Relaxed structures: V3S2

In V3S2, every S atom was replaced by Se or Te. Each began in the structure of V3S2, and the atoms and the lattice relaxed within its symmetry.

V3S2 (I4/mmm), relaxed in LDA (VASP):
{"group": "I4/mmm", "cell": {"a": 3.044, "c": 14.808}, "sites": [["S", "4e", 0, 0, 0.1631], ["V", "2a", 0, 0, 0], ["V", "4e", 0, 0, 0.4028]]}

V3S2 (I4/mmm), relaxed in SCAN+rVV10 (VASP):
{"group": "I4/mmm", "cell": {"a": 3.08, "c": 15.299}, "sites": [["S", "4e", 0, 0, 0.1597], ["V", "2a", 0, 0, 0], ["V", "4e", 0, 0, 0.404]]}

V3Se2 (I4/mmm), relaxed in LDA (VASP):
{"group": "I4/mmm", "cell": {"a": 3.116, "c": 16.07}, "sites": [["Se", "4e", 0, 0, 0.1598], ["V", "2a", 0, 0, 0], ["V", "4e", 0, 0, 0.4144]]}

V3Te2 (I4/mmm), relaxed in LDA (VASP):
{"group": "I4/mmm", "cell": {"a": 3.234, "c": 17.484}, "sites": [["Te", "4e", 0, 0, 0.1584], ["V", "2a", 0, 0, 0], ["V", "4e", 0, 0, 0.4276]]}

V3Te2 (I4/mmm), relaxed in SCAN+rVV10 (VASP):
{"group": "I4/mmm", "cell": {"a": 3.256, "c": 17.92}, "sites": [["Te", "4e", 0, 0, 0.1561], ["V", "2a", 0, 0, 0], ["V", "4e", 0, 0, 0.4282]]}

V3Se2 (I4/mmm), held on the lattice of V3S2, relaxed in r2SCAN+rVV10 (our DFT code):
{"group": "I4/mmm", "cell": {"a": 3.083, "c": 15.357}, "sites": [["Se", "4e", 0, 0, 0.167], ["V", "2a", 0, 0, 0], ["V", "4e", 0, 0, 0.4094]]}

V3Se2 (I4/mmm), held on the lattice of V3S2, relaxed in rVV10 (our DFT code):
{"group": "I4/mmm", "cell": {"a": 3.118, "c": 15.653}, "sites": [["Se", "4e", 0, 0, 0.1671], ["V", "2a", 0, 0, 0], ["V", "4e", 0, 0, 0.4111]]}

V3Se2 (I4/mmm), held on the lattice of V3S2, relaxed in LDA (VASP):
{"group": "I4/mmm", "cell": {"a": 3.044, "c": 14.809}, "sites": [["Se", "4e", 0, 0, 0.1707], ["V", "2a", 0, 0, 0], ["V", "4e", 0, 0, 0.4078]]}
